Relaxed structures: KAgRuCl6

In KAgRuCl6, every K atom was replaced by Na, Rb or Cs. Each began in the structure of KAgRuCl6, and the atoms and the lattice relaxed within its symmetry.

KAgRuCl6 (P312), spin-polarized, relaxed in PBEsol (VASP):
{"group": "P312", "cell": {"a": 6.562, "c": 6.629}, "sites": [["Ag", "1d", "1/3", "2/3", 0.5], ["Cl", "6l", 0.3829, 0.0376, 0.6995], ["K", "1a", 0, 0, 0], ["Ru", "1f", "2/3", "1/3", 0.5]]}

NaAgRuCl6 (P312), spin-polarized, relaxed in PBEsol (VASP):
{"group": "P312", "cell": {"a": 6.5, "c": 5.823}, "sites": [["Ag", "1d", "1/3", "2/3", 0.5], ["Cl", "6l", 0.3783, 0.0363, 0.7273], ["Na", "1a", 0, 0, 0], ["Ru", "1f", "2/3", "1/3", 0.5]]}

RbAgRuCl6 (P312), spin-polarized, relaxed in PBEsol (VASP):
{"group": "P312", "cell": {"a": 6.563, "c": 7.051}, "sites": [["Ag", "1d", "1/3", "2/3", 0.5], ["Cl", "6l", 0.3826, 0.0378, 0.6874], ["Rb", "1a", 0, 0, 0], ["Ru", "1f", "2/3", "1/3", 0.5]]}

RbAgRuCl6 (P312), held on the lattice of KAgRuCl6, spin-polarized, relaxed in r2SCAN (VASP):
{"group": "P312", "cell": {"a": 6.667, "c": 6.587}, "sites": [["Ag", "1d", "1/3", "2/3", 0.5], ["Cl", "6l", 0.3888, 0.0399, 0.7032], ["Rb", "1a", 0, 0, 0], ["Ru", "1f", "2/3", "1/3", 0.5]]}

RbAgRuCl6 (P312), held on the lattice of KAgRuCl6, spin-polarized, relaxed in PBEsol (VASP):
{"group": "P312", "cell": {"a": 6.562, "c": 6.629}, "sites": [["Ag", "1d", "1/3", "2/3", 0.5], ["Cl", "6l", 0.3861, 0.0367, 0.6993], ["Rb", "1a", 0, 0, 0], ["Ru", "1f", "2/3", "1/3", 0.5]]}
